Monoclinic Ta2HgBr6 from first principles

This crystal was modelled from V2CdBr6 (C2/m) by replacing V by Ta, then replacing Cd by Hg.

How was it computed?
r2SCAN+D3(BJ): meta-GGA DFT (VASP), gave the structure

Computing times, on virtual CPUs of a shared Intel Xeon server
Method | k-points | One run
r2SCAN+D3(BJ) (VASP) | 10×10×4 | not given
r2SCAN+D3(BJ) (GPAW) | 10×10×4 | 14 min on 8 CPUs
r2SCAN+rVV10 (VASP) | 10×10×4 | not given
HSE06+D3(BJ) (VASP) | 5×5×2 | not given
HSE03 (VASP) | 5×5×2 | not given
One run is the wall time to compute the 9-atom cell from scratch, at fixed geometry with those k-points, plus any analysis of its bands, orbitals and charges, which differs between methods.

An atom moved by 1.9 Å as the cell relaxed, so its bonds may not be those that it was built with. The cell's proportions changed by 43% as it relaxed. A machine-learned potential finds that this structure, once disturbed, distorts and gains at least 7 meV per atom. The formation energy's elemental references include the Br2 molecule.

Where are the atoms?
The crystal is monoclinic (C2/m). Its primitive cell in JSON:
{"lattice_angstrom": [[0.0, -3.3678, 0.0], [-6.9533, 1.6839, -0.7125], [1.6168, 0.0, -10.5733]], "species": ["Ta", "Ta", "Br", "Br", "Br", "Br", "Br", "Br", "Hg"], "fractional": [[0.728, 0.456, 0.3872], [0.272, 0.544, 0.6128], [0.9077, 0.8154, 0.6915], [0.0923, 0.1846, 0.3085], [0.6247, 0.2494, 0.588], [0.3753, 0.7506, 0.412], [0.7735, 0.547, 0.1608], [0.2265, 0.453, 0.8392], [0.0, 0.0, 0.0]]}

What does the calculation predict?
Formation energy (eV/atom): r2SCAN+D3(BJ) gives −0.940
Volume per atom (Å³): r2SCAN+D3(BJ) gives 27.94

It has no band gap in r2SCAN+D3(BJ).